Computed properties of WMo3TiC5 (Amm2)

WMo3TiC5 was modelled from WMo3CrC5 (Amm2; itself made from MoC by substitution) by replacing Cr by Ti.

Structure relaxed by r2SCAN in the program VASP. Relaxed separately: PBEsol (VASP) and the machine-learned potential PET-OMat-S.

Computing times, on virtual CPUs of a shared Intel Xeon server
Method | k-points | One run
r2SCAN (VASP) | 12×11×11 | 3.9 min on 8 CPUs
PBEsol (VASP) | 12×11×11 | 2.1 min on 8 CPUs
MS-PBEl (VASP) | 12×11×11 | 9.1 min on 4 CPUs
PET-OMat-S | n/a | under 1 s on 1 CPU
One run is the wall time to compute the 10-atom cell from scratch, at fixed geometry with those k-points, plus any analysis of its bands, orbitals and charges, which differs between methods.

The formation energy's elemental references include diamond-cubic C. The density of states is a broadened average over interpolated bands, and can be 20% or more from the value at the Fermi level itself.

Method | Formation energy (eV/atom) | Volume per atom (Å³) | Bulk modulus (GPa) | Density of states at E_F (states/eV per atom)
r2SCAN | −0.196 | 10.48 | n/a | 0.44
PBEsol | −0.195 | 10.27 | n/a | 0.48
PET-OMat-S | −0.207 | 10.49 | 316 | n/a

It has no band gap in r2SCAN, and the states at the Fermi level are mainly Mo d and Ti d.

At 0 K, PET-OMat-S finds no imaginary vibration in a supercell of 40 atoms.

The crystal is orthorhombic (Amm2). Its primitive cell in POSCAR format:
WMo3TiC5
1.0
-2.8099 0 0
0 2.9335 0
0 -1.4667 -12.7166
C Ti Mo W
5 1 3 1
Direct
0.5 0.4644 0.9288
0.5 0.0695 0.1389
0.5 0.668 0.336
0.5 0.2666 0.5332
0.5 0.8657 0.7314
0 0.998 0.9959
0 0.6015 0.2029
0 0.7998 0.5995
0 0.3993 0.7986
0 0.2007 0.4015